Computed properties of IrPS (Pmn21)

IrPS was derived from IrSbS (Pmn21; itself made from CoSbS by substitution) by replacing Sb by P.

Method
Structure relaxed by LDA in the program GPAW. Also run on that structure: the hybrid HSE06@PBE (GPAW). Relaxed separately: the machine-learned potential PET-MAD-S 1.6+D3(BJ).

Computing times, on virtual CPUs of a shared server
Method | k-points | One run
LDA (GPAW) | 6×5×4 | 43 s on 2 CPUs
r2SCAN (VASP) | 6×5×4 | not given
HSE06@PBE (GPAW) | 4×3×2 | 63 s on 2 CPUs
PET-MAD-S 1.6+D3(BJ) | n/a | under 1 s on 1 CPU
One run is the wall time to compute the 6-atom cell from scratch, at fixed geometry with those k-points, plus any analysis of its bands, orbitals and charges, which differs between methods.

The HSE06@PBE k-mesh misses a band edge, which was reached by a step of 0.64 eV along the LDA bands. Spin-orbit coupling is left out of the properties listed below, though the crystal holds Ir. The formation energy's elemental references include orthorhombic P and the S8 molecule.

Properties
Band gap (eV): LDA gives 1.13, HSE06@PBE gives 1.98
Formation energy (eV/atom): LDA gives −0.880, PET-MAD-S 1.6+D3(BJ) gives −0.890
Volume per atom (Å³): LDA gives 15.11, PET-MAD-S 1.6+D3(BJ) gives 15.53
Bulk modulus (GPa): PET-MAD-S 1.6+D3(BJ) gives 193

In LDA the gap is indirect; the valence edge is mainly S p and Ir d; the conduction edge is mainly Ir d.

Stability
At 0 K, PET-MAD-S 1.6+D3(BJ) finds no imaginary vibration in a supercell of 48 atoms.

Structure
The crystal is orthorhombic (Pmn21). Its primitive cell in JSON:
{"lattice_angstrom": [[3.5873, 0.0, 0.0], [0.0, 4.5096, 0.0], [0.0, 0.0, 5.6045]], "species": ["S", "S", "P", "P", "Ir", "Ir"], "fractional": [[0.5, 0.5606, 0.1175], [0.0, 0.4394, 0.6175], [0.0, 0.0475, 0.3852], [0.5, 0.9525, 0.8852], [0.0, 0.2415, 0.005], [0.5, 0.7585, 0.505]]}